Relaxed structures: Ta2MoAlN2

In Ta2MoAlN2, one Ta atom in 8 (site 1 of 2) was replaced by Ti, Zr or W. All runs used one cell of 24 atoms, in which the atoms and the lattice relaxed.

Ta2MoAlN2 (P21/m), relaxed in HSE06:
{"group": "P2_1/m", "cell": {"a": 5.934, "b": 3.095, "c": 7.93, "beta": 91.12}, "sites": [["Al", "2e", 0.3662, 0.75, 0.0932], ["Mo", "2e", 0.1251, 0.25, 0.8943], ["N", "2e", 0.1278, 0.25, 0.6207], ["N", "2e", 0.3682, 0.75, 0.3889], ["Ta", "2e", 0.12, 0.25, 0.3326], ["Ta", "2e", 0.3834, 0.75, 0.6646]]}

Ta2MoAlN2 (P21/m), relaxed in HISS:
{"group": "P2_1/m", "cell": {"a": 5.914, "b": 3.085, "c": 7.908, "beta": 91.13}, "sites": [["Al", "2e", 0.3663, 0.75, 0.0929], ["Mo", "2e", 0.1251, 0.25, 0.8944], ["N", "2e", 0.1275, 0.25, 0.6198], ["N", "2e", 0.3687, 0.75, 0.3891], ["Ta", "2e", 0.1203, 0.25, 0.3324], ["Ta", "2e", 0.3827, 0.75, 0.6654]]}

Ti substituting for Ta (site 1 of 2) in Ta2MoAlN2 (P21/m), 1 in 8, relaxed in r2SCAN:
24
Lattice="0 -6.1747 0 5.9543 -3.0873 -0.0486 -0.061 3.0873 7.9282" pbc="T T T"
Al 2.217 -5.403 0.705
Al 2.206 -2.316 0.704
Mo 5.189 -8.49 0.795
Mo 5.177 -5.403 0.776
Ta 3.653 -6.942 2.648
Ta 0.693 -3.852 2.632
Ta 3.653 -3.864 2.648
Ta 0.693 -0.779 2.632
N 5.164 -5.403 2.952
N 5.167 -2.315 2.978
N 2.169 -5.403 3.067
N 2.17 -2.315 3.074
N 0.719 -3.857 4.913
N 3.72 -3.864 4.864
N 0.719 -0.774 4.913
N 3.72 -0.767 4.864
Ti 5.211 -5.403 5.225
Ta 2.206 -2.316 5.272
Ta 5.203 -2.316 5.256
Ta 2.233 0.772 5.26
Al 3.731 -3.882 7.095
Mo 0.687 -0.774 7.095
Al 3.731 -0.749 7.095
Mo 0.687 2.318 7.095

Ti substituting for Ta (site 1 of 2) in Ta2MoAlN2 (P21/m), 1 in 8, relaxed in PBEsol:
24
Lattice="0 -6.1606 0 5.945 -3.0803 -0.0425 -0.0534 3.0803 7.8528" pbc="T T T"
Al 2.215 -5.39 0.713
Al 2.203 -2.31 0.715
Mo 5.176 -8.471 0.794
Mo 5.164 -5.39 0.775
Ta 3.652 -6.925 2.645
Ta 3.652 -3.856 2.645
Ta 0.691 -3.842 2.624
Ta 0.691 -0.778 2.624
N 5.156 -5.39 2.924
N 5.16 -2.31 2.947
N 2.163 -5.39 3.019
N 2.168 -2.31 3.028
N 3.724 -3.858 4.834
N 3.724 -0.762 4.834
N 0.722 -3.844 4.874
N 0.722 -0.777 4.874
Ti 5.21 -5.39 5.156
Ta 2.208 -2.31 5.207
Ta 5.201 -2.31 5.194
Ta 2.233 0.77 5.193
Al 3.733 -3.875 7.023
Mo 0.698 -0.773 7.027
Al 3.733 -0.745 7.023
Mo 0.698 2.313 7.027

Ti substituting for Ta (site 1 of 2) in Ta2MoAlN2 (P21/m), 1 in 8, relaxed in HSE06:
24
Lattice="0 -6.1457 0 5.938 -3.0728 -0.0637 -0.0811 3.0728 7.9182" pbc="T T T"
Al 2.191 -5.377 0.687
Al 2.178 -2.305 0.686
Mo 5.181 -8.45 0.789
Mo 5.169 -5.377 0.766
Ta 3.628 -6.909 2.635
Ta 0.677 -3.833 2.635
Ta 3.628 -3.846 2.635
Ta 0.677 -0.776 2.635
N 5.139 -5.377 2.93
N 5.142 -2.305 2.957
N 2.148 -5.377 3.073
N 2.151 -2.305 3.081
N 3.706 -3.849 4.832
N 3.706 -0.76 4.832
N 0.705 -3.835 4.91
N 0.705 -0.774 4.91
Ti 5.194 -5.377 5.203
Ta 5.18 -2.305 5.228
Ta 2.221 0.768 5.248
Ta 2.198 -2.305 5.26
Al 3.724 -3.866 7.084
Mo 0.656 -0.772 7.078
Al 3.724 -0.743 7.084
Mo 0.656 2.308 7.078

Ti substituting for Ta (site 1 of 2) in Ta2MoAlN2 (P21/m), 1 in 8, relaxed in HISS:
24
Lattice="0 -6.1274 0 5.9207 -3.0637 -0.0677 -0.0864 3.0637 7.8939" pbc="T T T"
Al 2.182 -5.362 0.68
Al 2.171 -2.298 0.68
Mo 5.165 -8.425 0.783
Mo 5.155 -5.362 0.76
Ta 3.616 -6.888 2.619
Ta 0.672 -3.822 2.626
Ta 3.616 -3.835 2.619
Ta 0.672 -0.773 2.626
N 5.122 -5.362 2.924
N 5.124 -2.298 2.951
N 2.141 -5.362 3.065
N 2.144 -2.298 3.071
N 3.69 -3.837 4.816
N 3.69 -0.758 4.816
N 0.7 -3.825 4.887
N 0.7 -0.771 4.887
Ti 5.178 -5.362 5.188
Ta 2.187 -2.298 5.247
Ta 5.162 -2.298 5.209
Ta 2.209 0.766 5.238
Al 3.71 -3.854 7.058
Mo 0.647 -0.77 7.055
Al 3.71 -0.742 7.058
Mo 0.647 2.302 7.055

Zr substituting for Ta (site 1 of 2) in Ta2MoAlN2 (P21/m), 1 in 8, relaxed in r2SCAN:
24
Lattice="0 -6.2312 0 5.994 -3.1156 -0.0465 -0.0586 3.1156 7.9358" pbc="T T T"
Al 2.193 -2.337 0.731
Mo 5.241 -8.568 0.795
Al 2.206 -5.452 0.752
Mo 5.227 -5.452 0.776
Ta 3.683 -7.023 2.63
Ta 0.697 -3.895 2.631
Ta 3.683 -3.881 2.63
Ta 0.697 -0.778 2.631
N 5.198 -5.452 2.925
N 2.199 -5.452 3.028
N 2.178 -2.337 3.047
N 5.207 -2.337 2.984
N 3.717 -3.862 4.832
N 3.717 -0.811 4.832
N 0.767 -3.936 4.912
N 0.767 -0.737 4.912
Zr 5.233 -5.452 5.213
Ta 2.254 -2.337 5.269
Ta 5.233 -2.337 5.286
Ta 2.235 0.779 5.27
Mo 0.731 -0.772 7.119
Mo 0.731 2.33 7.119
Al 3.714 -3.896 7.174
Al 3.714 -0.777 7.174

Zr substituting for Ta (site 1 of 2) in Ta2MoAlN2 (P21/m), 1 in 8, relaxed in PBEsol:
24
Lattice="0 -6.2156 0 5.9847 -3.1078 -0.0425 -0.0538 3.1078 7.8558" pbc="T T T"
Al 2.193 -2.331 0.739
Mo 5.228 -8.546 0.789
Al 2.205 -5.439 0.752
Mo 5.215 -5.439 0.768
Ta 3.682 -7.006 2.623
Ta 0.694 -3.886 2.624
Ta 3.682 -3.872 2.623
Ta 0.694 -0.776 2.624
N 5.187 -5.439 2.886
N 2.195 -5.439 2.988
N 2.173 -2.331 3.001
N 5.197 -2.331 2.951
N 3.717 -3.852 4.807
N 3.717 -0.81 4.807
N 0.768 -3.924 4.872
N 0.768 -0.737 4.872
Zr 5.23 -5.439 5.146
Ta 2.246 -2.331 5.2
Ta 5.232 -2.331 5.22
Ta 2.239 0.777 5.2
Mo 0.739 -0.77 7.045
Mo 0.739 2.324 7.045
Al 3.715 -3.889 7.088
Al 3.715 -0.773 7.088

Zr substituting for Ta (site 1 of 2) in Ta2MoAlN2 (P21/m), 1 in 8, relaxed in HSE06:
24
Lattice="0 -6.2021 0 5.9761 -3.1011 -0.0603 -0.0768 3.1011 7.9268" pbc="T T T"
Al 2.18 -5.427 0.73
Al 2.164 -2.326 0.703
Mo 5.235 -8.528 0.789
Mo 5.218 -5.427 0.77
Ta 3.652 -6.992 2.622
Ta 0.685 -3.874 2.636
Ta 3.652 -3.861 2.622
Ta 0.685 -0.777 2.636
N 5.169 -5.427 2.905
N 2.178 -5.427 3.041
N 5.182 -2.326 2.961
N 2.158 -2.326 3.061
N 3.701 -3.845 4.805
N 3.701 -0.807 4.805
N 0.755 -3.916 4.911
N 0.755 -0.736 4.911
Zr 5.213 -5.427 5.183
Ta 2.242 -2.326 5.259
Ta 5.215 -2.326 5.259
Ta 2.225 0.775 5.259
Mo 0.701 -0.77 7.103
Mo 0.701 2.321 7.103
Al 3.713 -3.881 7.162
Al 3.713 -0.77 7.162

Zr substituting for Ta (site 1 of 2) in Ta2MoAlN2 (P21/m), 1 in 8, relaxed in HISS:
24
Lattice="0 -6.1827 0 5.9607 -3.0914 -0.0665 -0.085 3.0914 7.9074" pbc="T T T"
Al 2.173 -5.41 0.725
Al 2.156 -2.319 0.697
Mo 5.222 -8.501 0.782
Mo 5.206 -5.41 0.762
Ta 3.643 -6.97 2.605
Ta 0.681 -3.863 2.628
Ta 3.643 -3.85 2.605
Ta 0.681 -0.774 2.628
N 5.156 -5.41 2.899
N 2.171 -5.41 3.03
N 5.167 -2.319 2.955
N 2.151 -2.319 3.053
N 3.684 -3.834 4.788
N 3.684 -0.803 4.788
N 0.747 -3.903 4.891
N 0.747 -0.734 4.891
Zr 5.193 -5.41 5.166
Ta 5.194 -2.319 5.242
Ta 2.209 0.773 5.248
Ta 2.23 -2.319 5.251
Al 3.696 -3.869 7.142
Mo 0.69 -0.767 7.086
Al 3.696 -0.768 7.142
Mo 0.69 2.312 7.086

W substituting for Ta (site 1 of 2) in Ta2MoAlN2 (P21/m), 1 in 8, relaxed in r2SCAN:
24
Lattice="0 -6.221 0 5.915 -3.1105 -0.0271 -0.0323 3.1105 7.945" pbc="T T T"
Al 2.193 -5.443 0.726
Al 2.214 -2.333 0.75
Mo 5.159 -8.554 0.798
Mo 5.154 -5.443 0.816
Ta 0.717 -3.891 2.618
Ta 0.717 -0.775 2.618
Ta 3.657 -6.996 2.653
Ta 3.657 -3.89 2.653
N 5.162 -5.443 3.022
N 5.159 -2.333 2.986
N 2.179 -5.443 3.088
N 2.172 -2.333 3.055
N 0.706 -3.887 4.927
N 3.704 -3.862 4.863
N 0.706 -0.778 4.927
N 3.704 -0.804 4.863
W 5.133 -5.443 5.319
Ta 2.174 -2.333 5.284
Ta 5.177 -2.333 5.283
Ta 2.287 0.778 5.257
Mo 0.72 -0.769 7.095
Mo 0.72 2.324 7.095
Al 3.708 -3.884 7.16
Al 3.708 -0.781 7.16

W substituting for Ta (site 1 of 2) in Ta2MoAlN2 (P21/m), 1 in 8, relaxed in PBEsol:
24
Lattice="0 -6.2042 0 5.9108 -3.1021 -0.0319 -0.0391 3.1021 7.8659" pbc="T T T"
Al 2.187 -5.429 0.729
Al 2.208 -2.327 0.748
Mo 5.149 -8.531 0.784
Mo 5.148 -5.429 0.802
Ta 3.649 -6.974 2.644
Ta 0.705 -3.88 2.604
Ta 3.649 -3.883 2.644
Ta 0.705 -0.773 2.604
N 5.146 -2.327 2.944
N 2.163 -5.429 3.033
N 5.155 -5.429 2.982
N 2.165 -2.327 3.007
N 3.711 -3.866 4.828
N 3.711 -0.787 4.828
N 0.705 -3.872 4.883
N 0.705 -0.781 4.883
Ta 2.183 -2.327 5.203
Ta 5.175 -2.327 5.21
Ta 2.269 0.776 5.186
W 5.151 -5.429 5.253
Mo 0.711 -0.768 7.026
Mo 0.711 2.32 7.026
Al 3.699 -3.871 7.079
Al 3.699 -0.782 7.079

W substituting for Ta (site 1 of 2) in Ta2MoAlN2 (P21/m), 1 in 8, relaxed in HSE06:
24
Lattice="0 -6.2306 0 5.8878 -3.1153 -0.038 -0.047 3.1153 7.8917" pbc="T T T"
Al 2.168 -5.452 0.714
Al 2.202 -2.336 0.744
Mo 5.124 -8.567 0.784
Mo 5.124 -5.452 0.815
Ta 3.635 -7.006 2.631
Ta 0.703 -3.901 2.612
Ta 3.635 -3.897 2.631
Ta 0.703 -0.772 2.612
N 5.131 -5.452 2.996
N 2.149 -2.336 3.019
N 5.123 -2.336 2.954
N 2.162 -5.452 3.065
N 3.681 -3.857 4.829
N 3.681 -0.816 4.829
N 0.704 -3.903 4.895
N 0.704 -0.77 4.895
W 5.101 -5.452 5.249
Ta 5.148 -2.336 5.223
Ta 2.291 0.779 5.215
Ta 2.138 -2.336 5.25
Mo 0.702 -0.766 7.038
Mo 0.702 2.324 7.038
Al 3.689 -3.88 7.103
Al 3.689 -0.793 7.103

W substituting for Ta (site 1 of 2) in Ta2MoAlN2 (P21/m), 1 in 8, relaxed in HISS:
24
Lattice="0 -6.2179 0 5.8671 -3.109 -0.0386 -0.0479 3.109 7.862" pbc="T T T"
Al 2.164 -5.441 0.708
Al 2.198 -2.332 0.743
Mo 5.104 -8.55 0.78
Mo 5.102 -5.441 0.814
Ta 3.625 -6.992 2.613
Ta 0.701 -3.895 2.602
Ta 3.625 -3.889 2.613
Ta 0.701 -0.769 2.602
N 5.111 -5.441 2.993
N 2.141 -2.332 3.005
N 5.103 -2.332 2.95
N 2.159 -5.441 3.055
N 3.662 -3.844 4.815
N 3.662 -0.819 4.815
N 0.704 -3.905 4.868
N 0.704 -0.759 4.868
W 5.088 -5.441 5.226
Ta 2.114 -2.332 5.241
Ta 5.128 -2.332 5.203
Ta 2.282 0.777 5.206
Mo 0.701 -0.763 7.01
Mo 0.701 2.317 7.01
Al 3.676 -3.873 7.071
Al 3.676 -0.79 7.071
